Relaxed structures: Li2Ta2SeS3

A uniaxial stress strained Li2Ta2SeS3 along [1-100]. Positive strain is tensile. The atoms and the rest of the lattice relaxed, so that the only stress is the imposed one.

Li2Ta2SeS3 (P3m1), relaxed in r2SCAN:
{"group": "P3m1", "cell": {"a": 3.383, "c": 13.108}, "sites": [["Li", "1a", 0, 0, 0.4893], ["Li", "1a", 0, 0, 0.9992], ["S", "1b", "1/3", "2/3", 0.6132], ["S", "1c", "2/3", "1/3", 0.1231], ["S", "1c", "2/3", "1/3", 0.3613], ["Se", "1b", "1/3", "2/3", 0.8617], ["Ta", "1a", 0, 0, 0.2424], ["Ta", "1a", 0, 0, 0.7317]]}

Li2Ta2SeS3 (P3m1), -1.5% uniaxial strain along [1-100], relaxed in r2SCAN:
{"group": "Cm", "cell": {"a": 5.772, "b": 3.394, "c": 13.151, "beta": 90.02}, "sites": [["Li", "2a", 0, 0, 0.9993], ["Li", "2a", 0.4998, 0.5, 0.4894], ["S", "2a", 0.1659, 0.5, 0.123], ["S", "2a", 0.1661, 0.5, 0.3614], ["S", "2a", 0.334, 0, 0.613], ["Se", "2a", 0.3342, 0, 0.8618], ["Ta", "2a", 0.0006, 0, 0.2424], ["Ta", "2a", 0.4994, 0.5, 0.7317]]}

Li2Ta2SeS3 (P3m1), -1.5% uniaxial strain along [1-100], relaxed in PBEsol:
{"group": "Cm", "cell": {"a": 5.713, "b": 3.358, "c": 13.081, "beta": 90.02}, "sites": [["Li", "2a", 0, 0, 0.9997], ["Li", "2a", 0.4998, 0.5, 0.4892], ["S", "2a", 0.1655, 0.5, 0.1229], ["S", "2a", 0.1657, 0.5, 0.3619], ["S", "2a", 0.3344, 0, 0.6123], ["Se", "2a", 0.3346, 0, 0.8622], ["Ta", "2a", 0.0003, 0, 0.2425], ["Ta", "2a", 0.4997, 0.5, 0.7313]]}

Li2Ta2SeS3 (P3m1), -0.75% uniaxial strain along [1-100], relaxed in r2SCAN:
{"group": "Cm", "cell": {"a": 5.816, "b": 3.388, "c": 13.129, "beta": 90.01}, "sites": [["Li", "2a", 0.4999, 0.5, 0.4894], ["Li", "2a", 0.5, 0.5, 0.9992], ["S", "2a", 0.1663, 0.5, 0.1231], ["S", "2a", 0.1664, 0.5, 0.3613], ["S", "2a", 0.3336, 0, 0.6131], ["Se", "2a", 0.3337, 0, 0.8618], ["Ta", "2a", 0.0003, 0, 0.2424], ["Ta", "2a", 0.4997, 0.5, 0.7317]]}

Li2Ta2SeS3 (P3m1), -0.75% uniaxial strain along [1-100], relaxed in PBEsol:
{"group": "Cm", "cell": {"a": 5.756, "b": 3.353, "c": 13.056, "beta": 90.01}, "sites": [["Li", "2a", 0, 0, 0.9997], ["Li", "2a", 0.4999, 0.5, 0.4892], ["S", "2a", 0.1661, 0.5, 0.1229], ["S", "2a", 0.1662, 0.5, 0.3619], ["S", "2a", 0.3338, 0, 0.6124], ["Se", "2a", 0.3339, 0, 0.8621], ["Ta", "2a", 0.0001, 0, 0.2425], ["Ta", "2a", 0.4998, 0.5, 0.7313]]}

Li2Ta2SeS3 (P3m1), +0.75% uniaxial strain along [1-100], relaxed in r2SCAN:
{"group": "Cm", "cell": {"a": 5.904, "b": 3.378, "c": 13.087, "beta": 90.01}, "sites": [["Li", "2a", 0.4999, 0.5, 0.4893], ["Li", "2a", 0.5, 0.5, 0.9991], ["S", "2a", 0.1669, 0.5, 0.6133], ["S", "2a", 0.333, 0, 0.1232], ["S", "2a", 0.3331, 0, 0.3613], ["Se", "2a", 0.167, 0.5, 0.8617], ["Ta", "2a", 0.0003, 0, 0.2424], ["Ta", "2a", 0.4997, 0.5, 0.7317]]}

Li2Ta2SeS3 (P3m1), +0.75% uniaxial strain along [1-100], relaxed in PBEsol:
{"group": "Cm", "cell": {"a": 5.843, "b": 3.344, "c": 13.006, "beta": 90.01}, "sites": [["Li", "2a", 0.4999, 0.5, 0.4892], ["Li", "2a", 0.5, 0.5, 0.9995], ["S", "2a", 0.1671, 0.5, 0.6125], ["S", "2a", 0.3328, 0, 0.123], ["S", "2a", 0.3329, 0, 0.3618], ["Se", "2a", 0.1672, 0.5, 0.8621], ["Ta", "2a", 0.0002, 0, 0.2425], ["Ta", "2a", 0.4998, 0.5, 0.7313]]}

Li2Ta2SeS3 (P3m1), +1.5% uniaxial strain along [1-100], relaxed in r2SCAN:
{"group": "Cm", "cell": {"a": 5.948, "b": 3.373, "c": 13.065, "beta": 90.02}, "sites": [["Li", "2a", 0.4998, 0.5, 0.4894], ["Li", "2a", 0.5, 0.5, 0.999], ["S", "2a", 0.1671, 0.5, 0.6134], ["S", "2a", 0.3328, 0, 0.1232], ["S", "2a", 0.333, 0, 0.3612], ["Se", "2a", 0.1673, 0.5, 0.8617], ["Ta", "2a", 0.0007, 0, 0.2424], ["Ta", "2a", 0.4994, 0.5, 0.7318]]}

Li2Ta2SeS3 (P3m1), +1.5% uniaxial strain along [1-100], relaxed in PBEsol:
{"group": "Cm", "cell": {"a": 5.887, "b": 3.339, "c": 12.981, "beta": 90.02}, "sites": [["Li", "2a", 0.4998, 0.5, 0.4892], ["Li", "2a", 0.5, 0.5, 0.9994], ["S", "2a", 0.1675, 0.5, 0.6126], ["S", "2a", 0.3324, 0, 0.123], ["S", "2a", 0.3325, 0, 0.3617], ["Se", "2a", 0.1677, 0.5, 0.8621], ["Ta", "2a", 0.0004, 0, 0.2425], ["Ta", "2a", 0.4996, 0.5, 0.7314]]}

Li2Ta2SeS3 (P3m1), +1.5% uniaxial strain along [1-100], other dimensions held, relaxed in r2SCAN:
{"group": "Cm", "cell": {"a": 5.948, "b": 3.383, "c": 13.108, "beta": 90.0}, "sites": [["Li", "2a", 0.4998, 0.5, 0.5105], ["Li", "2a", 0.5, 0.5, 0.0009], ["S", "2a", 0.167, 0.5, 0.3863], ["S", "2a", 0.333, 0, 0.8764], ["S", "2a", 0.333, 0, 0.6392], ["Se", "2a", 0.1671, 0.5, 0.1388], ["Ta", "2a", 0.0006, 0, 0.7576], ["Ta", "2a", 0.4994, 0.5, 0.2683]]}

Li2Ta2SeS3 (P3m1), +1.5% uniaxial strain along [1-100], other dimensions held, relaxed in PBEsol:
{"group": "Cm", "cell": {"a": 5.887, "b": 3.349, "c": 13.03, "beta": 90.0}, "sites": [["Li", "2a", 0.4999, 0.5, 0.5107], ["Li", "2a", 0.5, 0.5, 0.0005], ["S", "2a", 0.1674, 0.5, 0.387], ["S", "2a", 0.3327, 0, 0.8766], ["S", "2a", 0.3327, 0, 0.6387], ["Se", "2a", 0.1674, 0.5, 0.1384], ["Ta", "2a", 0.0004, 0, 0.7575], ["Ta", "2a", 0.4996, 0.5, 0.2687]]}
